Relaxed structures from a DFT study of W on Y's site in Y3Al5O12 (Ia-3d)

They can include metastable forms and reference structures, such as a clean host or a free molecule. Learned potentials proposed many of the starting structures, and made any amorphous part.

A periodic cell (Al40O96WY23, charge -1), relaxed in r2SCAN:
160
Lattice="0 0 -12.0104 0 12.0104 0 12.0104 0 0" pbc="T T T"
Al 5.979 0.001 -11.997
Al 8.995 1.497 -12.005
Y 9.031 4.493 -11.998
Al 0.009 5.995 -12.003
Al 6.013 6.003 -12.009
Y 3 7.511 -12.004
Al 2.976 10.508 -11.977
Y 9.003 10.509 -12.009
Al 11.99 12.002 -12.001
Y 2.925 1.484 -11.92
O 0.603 7.799 -11.651
O 11.373 10.221 -11.651
O 5.416 1.786 -11.631
O 6.616 4.217 -11.638
O 7.782 0.361 -11.404
O 4.227 5.639 -11.409
O 10.228 6.375 -11.407
O 1.718 11.593 -11.376
O 9.597 2.624 -10.794
O 2.404 3.408 -10.776
O 8.409 8.638 -10.799
O 3.63 9.377 -10.792
Y 0.078 2.914 -10.491
Al 6.018 2.998 -10.505
Al 0.017 9.034 -10.518
Y 6.003 9.015 -10.507
O 11.62 0.652 -10.231
O 0.385 5.417 -10.224
O 6.384 6.611 -10.22
O 5.623 11.399 -10.209
O 3.395 1.226 -9.657
O 8.655 4.786 -9.604
O 2.651 7.221 -9.617
O 9.384 10.803 -9.618
O 7.231 2.395 -9.369
O 4.804 3.612 -9.377
O 10.816 8.417 -9.382
O 1.26 9.619 -9.421
W 1.501 0.107 -9.104
Y 7.506 0 -9.009
Al 3.024 2.995 -9
Al 9.034 2.989 -9.009
Al 1.517 6.008 -9.011
Y 4.511 6.013 -9.006
Al 7.522 6.004 -9.008
Y 10.535 5.997 -9.014
Al 2.998 9.046 -9.013
Al 9.027 9.014 -9.014
Al 4.466 12.009 -9.002
Al 10.547 12.005 -9.006
O 1.286 2.37 -8.589
O 10.829 3.58 -8.644
O 4.791 8.424 -8.635
O 7.23 9.612 -8.643
O 9.389 1.201 -8.396
O 2.648 4.795 -8.393
O 8.655 7.221 -8.41
O 3.345 10.832 -8.348
O 5.629 0.609 -7.799
O 6.385 5.406 -7.792
O 0.382 6.601 -7.795
O 11.666 11.35 -7.827
Al 0.025 2.97 -7.505
Y 6.01 3.001 -7.506
Al 6.013 9.018 -7.508
Y 0.05 9.065 -7.536
O 3.642 2.644 -7.218
O 8.416 3.371 -7.222
O 2.397 8.632 -7.231
O 9.607 9.382 -7.227
O 1.741 0.414 -6.627
O 10.23 5.633 -6.615
O 4.225 6.383 -6.608
O 7.783 11.645 -6.609
O 11.382 1.784 -6.374
O 0.607 4.209 -6.376
O 6.614 7.799 -6.376
O 5.405 10.229 -6.379
Y 2.952 10.537 -6.063
Al 0.002 0.004 -6.045
Al 5.985 0.006 -6.012
Al 2.984 1.51 -6.033
Y 9.009 1.499 -6.013
Y 3.007 4.506 -6.007
Al 9.015 4.505 -6.008
Al 0.008 6.011 -6.017
Al 6.012 6.012 -6.006
Al 3.006 7.517 -6.007
Y 9.027 7.512 -6.021
Al 9 10.51 -6.015
O 11.411 7.801 -5.654
O 6.604 1.791 -5.635
O 5.407 4.227 -5.633
O 0.606 10.234 -5.63
O 4.195 0.374 -5.415
O 7.801 5.641 -5.403
O 1.795 6.376 -5.401
O 10.222 11.637 -5.421
O 2.399 2.642 -4.798
O 9.606 3.372 -4.787
O 3.602 8.656 -4.799
O 8.398 9.378 -4.796
Y 0.002 2.996 -4.509
Al 5.999 3.005 -4.502
Y 5.986 9.024 -4.509
Al 12.007 9.01 -4.514
O 0.353 0.609 -4.221
O 11.641 5.406 -4.225
O 5.638 6.614 -4.217
O 6.356 11.414 -4.218
O 8.629 1.212 -3.608
O 3.372 4.79 -3.599
O 9.375 7.22 -3.611
O 2.62 10.797 -3.598
O 4.784 2.399 -3.372
O 7.214 3.607 -3.367
O 1.207 8.403 -3.374
O 10.787 9.611 -3.38
Al 1.486 0.003 -3.005
Y 4.477 0.007 -2.993
Al 7.491 0 -3.002
Al 2.993 2.994 -2.993
Al 9 3.001 -3.001
Y 1.501 6.005 -3.004
Al 4.504 6.01 -3.002
Y 7.506 6.001 -3
Al 10.509 6.004 -3.007
Al 2.994 9.02 -3.008
Al 9 9.009 -3.009
Y 10.502 12.009 -3.01
O 10.786 2.4 -2.636
O 1.205 3.612 -2.637
O 7.213 8.405 -2.638
O 4.783 9.618 -2.63
O 2.617 1.216 -2.414
O 9.378 4.789 -2.399
O 3.371 7.228 -2.405
O 8.627 10.795 -2.403
O 6.357 0.598 -1.783
O 5.634 5.401 -1.787
O 11.64 6.601 -1.788
O 0.354 11.397 -1.792
Y 5.982 2.99 -1.49
Al 12.002 3.005 -1.502
Al 5.998 9.01 -1.502
Y 12.006 9.01 -1.504
O 8.398 2.63 -1.214
O 3.599 3.356 -1.204
O 9.606 8.636 -1.224
O 2.395 9.378 -1.206
O 10.209 0.369 -0.607
O 1.797 5.64 -0.611
O 7.799 6.369 -0.605
O 4.183 11.647 -0.577
O 0.599 1.768 -0.404
O 11.414 4.207 -0.354
O 5.406 7.79 -0.37
O 6.597 10.225 -0.368
Al 3.011 4.504 -0.002
Al 9.013 7.504 -0.003

A periodic cell (Al40O96WY23, atomic moments summing to 1 μB), relaxed in r2SCAN:
160
Lattice="0 0 -12.0104 0 12.0104 0 12.0104 0 0" pbc="T T T"
Y 2.959 1.481 -11.963
Al 8.999 1.498 -12.001
Al 3.005 4.497 -11.999
Y 9.023 4.497 -12.002
Al 0.007 5.998 -12.004
Al 6.01 6.001 -12.009
Al 2.986 10.502 -11.981
Al 0.002 11.999 -11.988
Al 5.984 12.006 -12.005
O 5.39 1.78 -11.625
O 6.612 4.213 -11.637
O 0.611 7.8 -11.637
O 11.392 10.228 -11.649
O 7.78 0.365 -11.405
O 4.22 5.635 -11.397
O 10.231 6.372 -11.405
O 1.758 11.603 -11.318
O 9.623 2.618 -10.788
O 2.397 3.37 -10.775
O 8.415 8.639 -10.798
O 3.622 9.37 -10.791
Y 0.044 2.954 -10.492
Al 6.015 2.994 -10.506
Al 0.017 9.038 -10.516
Y 6.012 9.007 -10.508
O 11.702 0.609 -10.17
O 0.379 5.399 -10.221
O 6.377 6.61 -10.218
O 5.625 11.399 -10.215
O 3.312 1.163 -9.617
O 8.655 4.786 -9.606
O 2.629 7.232 -9.611
O 9.388 10.804 -9.62
O 7.234 2.396 -9.373
O 4.786 3.579 -9.379
O 10.827 8.419 -9.378
O 1.245 9.7 -9.416
W 1.502 0 -9.008
Al 4.485 0 -9.008
Y 7.507 0 -9.009
Al 10.529 0 -9.008
Al 3.001 2.98 -8.996
Al 9.029 2.997 -9.003
Al 1.506 6.006 -9.008
Y 4.505 6.006 -9.008
Al 7.52 6.005 -9.008
Y 10.526 6.006 -9.008
Al 3.001 9.031 -9.02
Al 9.029 9.014 -9.013
O 1.245 2.311 -8.601
O 10.828 3.592 -8.638
O 4.786 8.432 -8.636
O 7.234 9.614 -8.644
O 9.388 1.207 -8.397
O 2.629 4.779 -8.405
O 8.655 7.225 -8.409
O 3.312 10.848 -8.399
O 5.626 0.612 -7.802
O 6.377 5.401 -7.798
O 0.379 6.612 -7.795
O 11.702 11.401 -7.845
Al 0.018 2.973 -7.5
Y 6.012 3.004 -7.508
Al 6.015 9.017 -7.51
Y 0.043 9.056 -7.527
O 3.622 2.641 -7.225
O 8.415 3.371 -7.218
O 2.397 8.641 -7.24
O 9.623 9.393 -7.228
O 1.757 0.408 -6.698
O 10.231 5.639 -6.611
O 4.22 6.376 -6.619
O 7.78 11.646 -6.612
O 11.391 1.783 -6.368
O 0.611 4.211 -6.379
O 6.612 7.798 -6.379
O 5.39 10.23 -6.39
Y 2.96 10.531 -6.053
Al 0.002 0.012 -6.028
Al 5.984 0.005 -6.011
Al 2.985 1.508 -6.035
Y 9.001 1.499 -6.004
Y 3.006 4.505 -6.001
Al 9.017 4.508 -6.004
Al 0.007 6.013 -6.012
Al 6.01 6.009 -6.007
Al 3.005 7.514 -6.017
Y 9.022 7.514 -6.014
Al 8.998 10.513 -6.014
O 11.416 7.808 -5.651
O 6.599 1.79 -5.637
O 5.402 4.222 -5.636
O 0.607 10.243 -5.638
O 4.186 0.371 -5.416
O 7.799 5.641 -5.404
O 1.795 6.377 -5.406
O 10.227 11.639 -5.429
O 2.393 2.629 -4.798
O 9.612 3.372 -4.786
O 3.597 8.653 -4.806
O 8.401 9.381 -4.795
Al 5.997 3.004 -4.5
Y 12.008 3.007 -4.504
Y 5.991 9.017 -4.512
Al 12.008 9.02 -4.512
O 0.374 0.603 -4.229
O 11.646 5.406 -4.221
O 5.633 6.611 -4.22
O 6.358 11.413 -4.222
O 8.637 1.21 -3.607
O 3.367 4.787 -3.602
O 9.381 7.222 -3.609
O 2.624 10.798 -3.609
O 4.782 2.398 -3.368
O 7.215 3.605 -3.367
O 1.208 8.408 -3.375
O 10.794 9.621 -3.374
Al 1.497 0 -3.003
Y 4.487 0 -3.003
Al 7.494 0 -3.003
Y 10.509 0.001 -3.002
Al 2.996 2.996 -2.995
Al 9.004 3.001 -2.999
Y 1.502 6.005 -3.003
Al 4.501 6.005 -3.003
Y 7.507 6.005 -3.003
Al 10.512 6.005 -3.003
Al 2.996 9.015 -3.01
Al 9.004 9.01 -3.007
O 10.794 2.39 -2.632
O 1.208 3.602 -2.631
O 7.215 8.405 -2.639
O 4.783 9.614 -2.637
O 2.624 1.213 -2.396
O 9.381 4.788 -2.397
O 3.367 7.224 -2.404
O 8.637 10.801 -2.398
O 6.358 0.599 -1.784
O 5.633 5.399 -1.786
O 11.646 6.604 -1.784
O 0.374 11.408 -1.777
Y 5.992 2.995 -1.494
Al 12.008 2.991 -1.494
Al 5.997 9.006 -1.506
Y 12.008 9.004 -1.502
O 8.402 2.629 -1.21
O 3.598 3.358 -1.2
O 9.612 8.639 -1.22
O 2.393 9.381 -1.208
O 10.227 0.371 -0.576
O 1.795 5.634 -0.6
O 7.799 6.37 -0.603
O 4.186 11.641 -0.589
O 0.607 1.767 -0.368
O 11.416 4.203 -0.355
O 5.401 7.788 -0.37
O 6.599 10.221 -0.369
Y 3.005 7.506 -0.004
Al 9.016 7.503 -0.002
Y 9.002 10.511 -0.002

A periodic cell (Al40O96WY23, charge +2, atomic moments summing to 1 μB), relaxed in r2SCAN:
160
Lattice="0 0 -12.0104 0 12.0104 0 12.0104 0 0" pbc="T T T"
Al 8.999 1.499 -11.997
Al 2.999 4.5 -11.988
Y 9.013 4.503 -12.009
Al 0.002 6.011 -12.009
Al 6.005 6.001 -12.009
Al 3.008 10.5 -11.965
Al 5.989 12.006 -12.009
O 11.416 10.239 -11.665
O 5.359 1.771 -11.611
O 6.608 4.208 -11.635
O 0.613 7.812 -11.615
O 7.777 0.366 -11.398
O 4.21 5.635 -11.379
O 10.232 6.373 -11.406
O 1.831 11.635 -11.193
O 9.654 2.604 -10.779
O 2.395 3.344 -10.769
O 8.42 8.644 -10.796
O 3.597 9.353 -10.779
Y 0.017 3.036 -10.52
Al 6.013 2.989 -10.507
Y 6.017 8.993 -10.513
Al 12.004 9.054 -10.518
O 0.366 5.384 -10.224
O 6.365 6.616 -10.212
O 5.601 11.406 -10.216
O 11.825 0.478 -10.137
O 8.648 4.784 -9.608
O 2.591 7.248 -9.589
O 9.412 10.803 -9.612
O 3.188 1.129 -9.486
O 7.235 2.39 -9.374
O 4.771 3.548 -9.381
O 10.833 8.414 -9.369
O 1.17 9.829 -9.382
W 1.501 -0.001 -9.007
Al 4.486 -0.001 -9.008
Y 7.506 0 -9.009
Al 10.527 0 -9.007
Al 2.996 3.008 -8.99
Al 9.024 3.001 -9.003
Al 1.483 6.005 -9.008
Y 4.493 6.005 -9.008
Al 7.511 6.005 -9.008
Y 10.504 6.006 -9.007
Al 2.998 9.002 -9.025
Al 9.024 9.009 -9.012
O 1.171 2.185 -8.633
O 10.833 3.598 -8.646
O 4.772 8.462 -8.635
O 7.236 9.62 -8.642
O 3.189 10.88 -8.529
O 9.412 1.208 -8.404
O 2.591 4.763 -8.426
O 8.649 7.227 -8.407
O 11.823 11.531 -7.877
O 5.601 0.604 -7.8
O 6.365 5.395 -7.804
O 0.365 6.628 -7.792
Y 6.017 3.017 -7.503
Al 12.005 2.958 -7.498
Y 0.017 8.976 -7.495
Al 6.014 9.022 -7.509
O 3.597 2.657 -7.237
O 8.42 3.366 -7.22
O 2.395 8.667 -7.247
O 9.654 9.407 -7.237
O 1.832 0.374 -6.827
O 10.232 5.638 -6.609
O 4.21 6.376 -6.636
O 7.777 11.644 -6.618
O 11.416 1.771 -6.351
O 0.612 4.199 -6.4
O 6.608 7.802 -6.38
O 5.359 10.239 -6.404
Al 3.008 1.51 -6.051
Al 0.005 0.018 -6
Al 5.989 0.005 -6.007
Y 8.995 1.505 -5.991
Y 3.003 4.507 -5.991
Al 9.015 4.507 -6.002
Al 0.002 6 -6.007
Al 6.005 6.01 -6.007
Al 2.999 7.51 -6.028
Y 9.013 7.507 -6.006
Y 2.985 10.498 -5.972
Al 8.999 10.512 -6.019
O 0.607 10.25 -5.664
O 6.593 1.788 -5.642
O 5.396 4.223 -5.636
O 11.417 7.807 -5.637
O 10.241 11.637 -5.459
O 4.179 0.361 -5.41
O 7.794 5.641 -5.408
O 1.787 6.377 -5.417
O 2.39 2.607 -4.809
O 9.617 3.372 -4.785
O 3.596 8.639 -4.805
O 8.404 9.383 -4.8
Y -0.001 3.017 -4.501
Al 5.998 3.006 -4.501
Al 0.003 9.031 -4.507
Y 6 9.009 -4.505
O 0.411 0.582 -4.246
O 11.649 5.397 -4.221
O 5.63 6.614 -4.221
O 6.364 11.41 -4.224
O 8.648 1.204 -3.613
O 3.364 4.787 -3.611
O 9.383 7.224 -3.612
O 2.637 10.794 -3.624
O 4.781 2.398 -3.37
O 7.219 3.6 -3.367
O 1.215 8.419 -3.375
O 10.802 9.639 -3.373
Al 1.519 0 -3.003
Y 4.509 0.001 -3.002
Al 7.501 0 -3.003
Y 10.52 0 -3.002
Al 3 3.001 -3.008
Al 9.008 3.001 -2.998
Y 1.501 6.005 -3.003
Al 4.5 6.005 -3.003
Y 7.506 6.005 -3.003
Al 10.512 6.005 -3.003
Al 3 9.009 -2.998
Al 9.008 9.009 -3.007
O 10.802 2.372 -2.632
O 1.215 3.591 -2.631
O 7.218 8.41 -2.639
O 4.781 9.613 -2.635
O 2.637 1.216 -2.381
O 9.383 4.787 -2.394
O 3.364 7.224 -2.395
O 8.647 10.806 -2.392
O 6.364 0.601 -1.781
O 5.629 5.396 -1.784
O 11.649 6.613 -1.784
O 0.411 11.429 -1.76
Al 0.003 2.98 -1.498
Y 6 3.001 -1.501
Y -0.001 8.993 -1.505
Al 5.998 9.004 -1.504
O 8.405 2.628 -1.205
O 3.596 3.371 -1.201
O 9.617 8.638 -1.221
O 2.39 9.402 -1.196
O 1.787 5.633 -0.589
O 7.794 6.369 -0.598
O 4.18 11.649 -0.594
O 10.241 0.373 -0.545
O 11.417 4.204 -0.369
O 5.395 7.787 -0.369
O 6.593 10.222 -0.364
O 0.607 1.761 -0.34
Y 2.985 1.512 -0.032
Y 3.004 7.503 -0.015
Al 9.015 7.503 -0.004
Y 8.996 10.506 -0.015
Al 0.006 11.993 -0.005

A periodic cell (Al20O48WY11, charge +3), relaxed in HSE06:
80
Lattice="6.0052 6.0052 -6.0052 6.0052 6.0052 6.0052 6.0052 -6.0052 -6.0052" pbc="T T T"
O 11.882 0.433 -10.126
Al 10.528 0.001 -9.011
Al 9.027 2.998 -8.993
O 13.149 2.12 -8.664
O 9.415 1.204 -8.4
Al 11.988 2.936 -7.506
O 8.42 3.394 -7.189
O 7.774 -0.363 -6.602
O 12.601 4.182 -6.4
O 6.608 -4.237 -6.343
O 11.421 1.757 -6.341
Al 8.992 -1.5 -5.997
Al 11.99 0.007 -5.973
Y 8.984 1.5 -6.004
Y 14.993 4.504 -6.013
Al 11.993 5.987 -6.004
Al 9.033 4.499 -5.942
O 6.595 1.824 -5.612
O 10.224 -0.369 -5.426
O 13.78 6.368 -5.414
O 7.874 5.657 -5.123
O 8.409 -2.669 -4.775
O 14.426 2.607 -4.83
O 9.6 3.335 -4.763
Y 6.02 -2.932 -4.532
Y 12.037 2.996 -4.506
Al 5.982 3.073 -4.51
O 6.356 -0.614 -4.229
O 12.418 0.576 -4.239
O 11.606 5.393 -4.21
O 8.604 1.232 -3.584
O 15.423 4.8 -3.618
O 4.834 2.411 -3.356
O 9.14 7.119 -3.438
O 13.245 8.413 -3.369
O 7.134 3.912 -3.347
Al 9.016 -2.972 -2.995
Y 4.503 -0.001 -3.005
Al 7.479 0 -3.005
Y 10.511 -0.004 -3.003
Al 3.023 3.005 -3.023
Al 9.033 2.966 -3.013
W 7.51 5.996 -2.999
Al 10.493 6.004 -3.006
Y 13.514 6.004 -3.005
O 4.831 -2.411 -2.654
O 10.798 2.42 -2.636
O 13.247 3.597 -2.643
O 9.15 4.879 -2.576
O 8.604 -1.23 -2.425
O 2.654 1.224 -2.392
O 5.868 5.576 -1.882
O 6.356 0.614 -1.781
O 11.604 6.616 -1.801
Y 6.016 2.926 -1.477
Al 12.029 2.991 -1.506
Y 12.034 9.012 -1.504
O 8.41 2.668 -1.237
O 3.646 3.407 -1.217
O 9.601 8.674 -1.249
O 7.882 6.346 -0.913
O 4.18 -0.353 -0.596
O 10.229 0.368 -0.582
O 11.37 4.216 -0.407
Y 2.991 1.523 -0.077
Al 9.034 7.509 -0.074
Al 8.995 1.497 -0.015
Al 11.992 6.022 -0.006
Y 9 4.478 0.073
O 6.606 4.236 0.331
O 11.42 10.253 0.331
O 5.364 1.788 0.402
O 10.182 6.356 0.589
O 9.651 2.597 1.211
Al 6.02 3.014 1.502
O 8.659 4.779 2.384
O 4.787 3.58 2.631
Al 7.537 6.004 2.998
O 6.412 5.425 4.229
Al 5.998 5.994 5.97

A periodic cell (Al20O48WY11, charge +2, net moment 1 μB), relaxed in HSE06:
80
Lattice="6.0052 6.0052 -6.0052 6.0052 6.0052 6.0052 6.0052 -6.0052 -6.0052" pbc="T T T"
O 11.836 0.477 -10.134
Al 10.531 -0.001 -9.01
Al 9.022 3 -8.999
Al 15.01 3.008 -9.001
O 13.175 2.18 -8.649
O 9.405 1.204 -8.406
Al 12.001 2.946 -7.504
O 8.416 3.386 -7.197
O 7.783 -0.364 -6.603
O 6.612 -4.23 -6.35
O 12.605 4.19 -6.393
O 11.413 1.765 -6.347
Al 8.999 -1.5 -5.999
Al 12.014 0.008 -6.001
Y 8.995 1.499 -6.007
Al 9.02 4.497 -5.953
Y 15.003 4.504 -6.009
Al 11.998 5.993 -6.006
O 6.6 1.815 -5.622
O 10.232 -0.368 -5.43
O 13.789 6.368 -5.413
O 7.845 5.641 -5.185
O 8.404 -2.662 -4.782
O 14.421 2.617 -4.821
O 9.608 3.34 -4.772
Y 6.014 -2.961 -4.523
Y 12.026 3.001 -4.504
Al 5.995 3.059 -4.512
O 6.36 -0.613 -4.224
O 12.409 0.583 -4.238
O 11.615 5.399 -4.211
O 8.614 1.232 -3.589
O 15.41 4.799 -3.611
O 9.186 7.128 -3.484
O 4.825 2.413 -3.363
O 7.168 3.832 -3.367
O 13.238 8.412 -3.37
Y 4.502 -0.001 -3.006
Al 7.489 0 -3.006
Y 10.512 -0.002 -3.004
Al 3.017 3.004 -3.017
Al 9.009 2.995 -3.015
W 7.51 6.002 -3.004
Al 10.491 6.004 -3.005
Y 13.511 6.004 -3.005
O 4.825 -2.414 -2.648
O 10.79 2.423 -2.637
O 13.238 3.597 -2.641
O 9.188 4.877 -2.526
O 8.613 -1.232 -2.422
O 2.65 1.219 -2.393
O 5.828 5.526 -1.878
O 6.36 0.612 -1.786
O 11.615 6.61 -1.8
Y 6.014 2.959 -1.491
Al 12.022 2.993 -1.505
Y 12.024 9.008 -1.505
O 8.404 2.66 -1.229
O 3.637 3.397 -1.216
O 9.608 8.669 -1.24
O 7.847 6.367 -0.833
O 4.186 -0.36 -0.593
O 10.232 0.367 -0.58
O 11.379 4.215 -0.397
Al 9.021 7.512 -0.06
Y 2.996 1.512 -0.046
Al 9 1.499 -0.012
Y 9.003 4.491 0.04
Al 11.998 6.016 -0.005
O 6.612 4.228 0.339
O 11.413 10.244 0.336
O 5.373 1.789 0.391
O 10.191 6.363 0.587
O 9.642 2.607 1.21
Al 6.016 3.011 1.499
O 8.655 4.784 2.386
O 4.784 3.579 2.631
Al 7.527 6.004 2.999
O 6.404 5.42 4.231
Al 6.012 5.994 5.995

A periodic cell (Al20O48WY11, charge +1, net moment 2 μB), relaxed in HSE06:
80
Lattice="6.0052 6.0052 -6.0052 6.0052 6.0052 6.0052 6.0052 -6.0052 -6.0052" pbc="T T T"
O 11.765 0.607 -10.14
Al 10.534 -0.001 -9.011
Al 9.023 2.999 -9.002
O 13.24 2.252 -8.64
O 9.396 1.203 -8.4
Al 12.022 2.954 -7.512
O 8.413 3.38 -7.198
O 7.787 -0.36 -6.607
O 6.618 -4.223 -6.368
O 11.407 1.767 -6.368
O 12.608 4.192 -6.387
Al 8.999 -1.501 -6.007
Y 8.999 1.502 -6.009
Al 8.999 4.505 -5.96
Y 15.007 4.502 -6.008
Al 6.011 6.006 -5.997
Al 11.998 5.995 -6.005
O 6.602 1.812 -5.629
O 10.229 -0.369 -5.432
O 13.793 6.364 -5.409
O 7.78 5.631 -5.257
O 8.399 -2.643 -4.788
O 14.419 2.624 -4.818
O 9.614 3.362 -4.773
Y 6.017 -2.992 -4.521
Y 12.021 3.003 -4.506
Al 6.017 3.05 -4.503
O 6.36 -0.6 -4.223
O 12.394 0.59 -4.23
O 11.625 5.393 -4.21
O 8.629 1.223 -3.597
O 15.401 4.801 -3.616
O 9.257 7.134 -3.614
O 4.828 2.417 -3.363
O 7.235 3.753 -3.377
O 13.234 8.407 -3.366
Y 4.503 -0.001 -3.006
Al 7.495 0 -3.006
Y 10.512 -0.001 -3.004
Al 3.018 3.005 -3.014
Al 9.007 3.013 -3.004
W 7.51 6.003 -3.006
Al 10.488 6.004 -3.006
Y 13.512 6.004 -3.005
Al 9.006 8.995 -3.007
O 4.828 -2.419 -2.648
O 10.793 2.425 -2.636
O 13.234 3.601 -2.645
O 8.628 -1.225 -2.414
O 2.65 1.218 -2.405
O 9.257 4.874 -2.397
O 5.759 5.397 -1.875
O 6.36 0.599 -1.788
O 11.625 6.616 -1.802
Y 6.018 2.99 -1.493
Al 12.021 3.001 -1.504
Y 12.021 9.007 -1.503
O 8.398 2.641 -1.223
O 3.618 3.381 -1.215
O 9.614 8.647 -1.239
O 7.781 6.377 -0.754
O 4.184 -0.36 -0.589
O 10.229 0.368 -0.578
O 11.397 4.214 -0.382
Al 8.999 7.504 -0.051
Y 2.993 1.51 -0.016
Al 9 1.5 -0.004
Y 9 4.492 0.009
Al 6.01 6.003 -0.014
Al 11.998 6.014 -0.006
O 5.392 1.79 0.375
O 6.618 4.222 0.357
O 11.407 10.242 0.358
O 10.188 6.363 0.583
O 9.624 2.622 1.209
Al 6.016 3.003 1.498
O 8.655 4.786 2.399
O 4.787 3.578 2.63
Al 7.521 6.004 3
O 6.389 5.413 4.224

A periodic cell (Al20O48WY11, net moment 1 μB), relaxed in HSE06:
80
Lattice="6.0052 6.0052 -6.0052 6.0052 6.0052 6.0052 6.0052 -6.0052 -6.0052" pbc="T T T"
O 11.703 0.616 -10.173
Al 10.531 -0.001 -9.011
O 13.25 2.315 -8.614
O 9.383 1.206 -8.408
Al 12.024 2.968 -7.505
O 8.413 3.369 -7.208
O 7.793 -0.363 -6.609
O 6.617 -4.228 -6.378
O 11.396 1.778 -6.368
O 12.608 4.201 -6.375
Al 9.002 -1.506 -6.008
Y 9.007 1.499 -6.008
Al 8.997 4.499 -5.975
Y 15.012 4.504 -6.008
Al 6.011 5.999 -5.988
O 6.603 1.802 -5.641
O 10.227 -0.372 -5.423
O 13.798 6.366 -5.408
O 7.771 5.608 -5.32
O 8.4 -2.634 -4.783
O 14.418 2.634 -4.808
O 9.625 3.361 -4.784
Y 6.036 -3.041 -4.497
Al 6.019 3.035 -4.511
Y 12.014 3.002 -4.505
O 6.367 -0.596 -4.22
O 12.383 0.598 -4.223
O 11.638 5.401 -4.213
O 8.639 1.216 -3.605
O 15.389 4.797 -3.608
O 9.319 7.166 -3.623
O 4.82 2.416 -3.37
O 7.245 3.689 -3.402
O 13.228 8.406 -3.367
Al 3.016 -3.001 -3.009
Y 4.505 -0.001 -3.006
Al 7.502 -0.001 -3.006
Y 10.51 -0.001 -3.006
Al 3.016 3 -3.002
Al 9.005 3.022 -3.011
W 7.508 6.005 -3.006
Al 10.491 6.004 -3.006
Y 13.513 6.004 -3.005
Al 9.005 8.987 -3
O 4.82 -2.417 -2.641
O 10.795 2.417 -2.634
O 13.228 3.603 -2.644
O 8.639 -1.218 -2.406
O 2.644 1.214 -2.41
O 9.319 4.843 -2.388
O 6.367 0.594 -1.791
O 5.697 5.387 -1.844
O 11.638 6.607 -1.798
Y 6.036 3.039 -1.514
Al 12.019 3.001 -1.501
Y 12.014 9.007 -1.506
O 8.399 2.632 -1.228
O 3.605 3.367 -1.208
O 9.625 8.647 -1.227
O 7.771 6.401 -0.691
O 4.191 -0.365 -0.589
O 10.227 0.371 -0.587
O 11.41 4.207 -0.368
Al 5.995 0.002 -0.005
Y 2.975 1.49 0.035
Al 9.003 1.504 -0.003
Y 8.98 4.514 -0.04
Al 6.011 6.01 -0.023
Al 12 6.001 -0.001
Al 8.997 7.51 -0.036
O 5.405 1.797 0.362
O 6.617 4.226 0.366
O 11.396 10.231 0.356
O 10.196 6.369 0.583
O 9.611 2.637 1.202
Al 6.014 3.002 1.495
O 8.649 4.79 2.404
O 4.79 3.586 2.628
Al 7.514 6.005 3
O 6.378 5.405 4.217

A periodic cell (Al20O48WY11, charge -1), relaxed in HSE06:
80
Lattice="6.0052 6.0052 -6.0052 6.0052 6.0052 6.0052 6.0052 -6.0052 -6.0052" pbc="T T T"
O 11.618 0.668 -10.236
Al 10.55 0.002 -9.008
O 13.287 2.384 -8.599
O 9.386 1.21 -8.409
Al 12.029 2.978 -7.507
O 8.415 3.372 -7.212
O 7.796 -0.352 -6.617
O 6.612 -4.222 -6.411
O 11.389 1.79 -6.374
O 12.602 4.213 -6.372
Al 9.009 -1.495 -6.022
Y 9.009 1.507 -6.009
Al 8.988 4.507 -5.978
Y 15.013 4.513 -6.005
Al 18.002 6.008 -6
O 6.601 1.806 -5.655
O 10.229 -0.363 -5.431
O 7.733 5.6 -5.376
O 13.799 6.369 -5.403
O 8.403 -2.592 -4.782
O 14.415 2.653 -4.809
O 9.627 3.373 -4.79
Y 6.07 -3.079 -4.494
Al 6.017 3.03 -4.512
Y 12.009 3.009 -4.508
O 6.369 -0.57 -4.22
O 12.367 0.613 -4.214
O 11.632 5.408 -4.211
O 9.404 7.241 -3.665
O 8.656 1.209 -3.618
O 15.388 4.804 -3.602
O 4.806 2.416 -3.376
O 7.255 3.595 -3.406
O 13.225 8.408 -3.364
W 7.508 6.138 -3.112
Al 3.022 -2.999 -3.014
Y 4.501 0.004 -3.005
Al 7.508 0.008 -3.008
Y 10.51 0.01 -3.011
Al 3.012 3.004 -3
Al 8.997 3.045 -3.008
Al 10.47 6.008 -3.004
Y 13.511 6.011 -3.007
O 4.823 -2.417 -2.645
O 10.791 2.429 -2.638
O 13.221 3.616 -2.649
O 8.647 -1.202 -2.395
O 2.636 1.22 -2.429
O 9.344 4.836 -2.347
O 6.367 0.59 -1.793
O 5.665 5.347 -1.829
O 11.635 6.606 -1.8
Al 12.01 3.02 -1.506
Y 6.031 3.051 -1.525
Y 12.012 9.012 -1.508
O 8.397 2.633 -1.223
O 3.589 3.357 -1.207
O 9.639 8.656 -1.221
O 4.184 -0.356 -0.584
O 10.215 0.38 -0.608
O 7.755 6.417 -0.614
O 11.422 4.212 -0.354
Al 5.987 0.013 -0.002
Al 9 1.513 0.001
Y 8.981 4.53 -0.048
Al 6.014 6.012 -0.044
Al 12 6.004 -0.001
Al 8.994 7.518 -0.031
Y 2.937 1.492 0.081
O 5.426 1.804 0.351
O 6.62 4.228 0.369
O 11.382 10.23 0.358
O 10.201 6.38 0.585
O 9.587 2.655 1.201
Al 6.016 3.005 1.491
O 8.645 4.795 2.414
O 4.802 3.618 2.624
Al 3.02 3.004 3.002
Al 7.506 6.012 2.997
O 6.368 5.402 4.209
